Trigonal Cs5CuBi2 from first principles

The starting structure is a calculated one from the Alexandria database (agm005874720).

The geometry is from HSE06 (our DFT code, 420 eV cutoff) under symmetry constraints. Values from r2SCAN (our DFT code), the machine-learned potential MACE-MPA-0 and r2SCAN+rVV10 (our DFT code) follow a separate relaxation.

Computing times, on virtual CPUs of a shared AMD EPYC server
Method | k-points | One run
HSE06 (our DFT code) | 5×5×5 | 53 s on 6 CPUs
HSE06 (VASP) | 3×3×3 | not given
r2SCAN (our DFT code) | 5×5×5 | 65 s on 1 CPU
r2SCAN+rVV10 (our DFT code) | 5×5×5 | 37 s on 1 CPU
HISS+SOC (our DFT code) | 3×3×3 | 1.7 min on 6 CPUs
MACE-MPA-0 | n/a | under 1 s on 1 CPU
One run is the wall time to compute the 8-atom cell from scratch, at fixed geometry with those k-points, plus any analysis of its bands, orbitals and charges, which differs between methods. Semilocal runs correct the energies, forces and stresses of HSE06 (VASP) for a coarse k-mesh, and a single run's time leaves them out.

Spin-orbit coupling is left out of the properties listed below, though the crystal holds Bi.

The crystal is trigonal (R-3m). Its primitive cell in POSCAR format:
Cs5CuBi2
1.0
3.2984 -5.7131 0
3.2984 5.7131 0
-3.2984 1.9044 10.1333
Cu Cs Bi
1 5 2
Direct
0 0.5 0.5
0 0 0
0.2796 0.1398 0.4194
0.7204 0.8602 0.5806
0.568 0.284 0.8519
0.432 0.716 0.1481
0.8292 0.4146 0.2438
0.1708 0.5854 0.7562

At 0 K, PBEsol in our DFT code finds no imaginary vibration at the zone centre, though MACE-MPA-0 finds a vibration that is very soft or unstable.

Property | HSE06 | r2SCAN | MACE-MPA-0 | r2SCAN+rVV10
Band gap (eV) | 0.89 | 0.86 | n/a | 0.95
Formation energy (eV/atom) | −0.364 | −0.430 | −0.278 | −0.453
Volume per atom (Å³) | 47.74 | 46.87 | 48.55 | 44.95
Bulk modulus (GPa) | n/a | n/a | 13 | n/a
Harmonic-mean electron mass (m_e) | n/a | 0.195 | n/a | 0.195
Harmonic-mean hole mass (m_e) | n/a | 0.91 | n/a | 0.87
Shear modulus (GPa) | n/a | n/a | 5 | n/a

In HSE06 the gap is indirect; the conduction edge is mainly Bi s and Cs s. Local-orbital rev-vdW-DF2 in the program CP2K disagrees on the band gap, giving 0.31 eV. PBEsol in our DFT code disagrees on the band gap, giving 0.48 eV.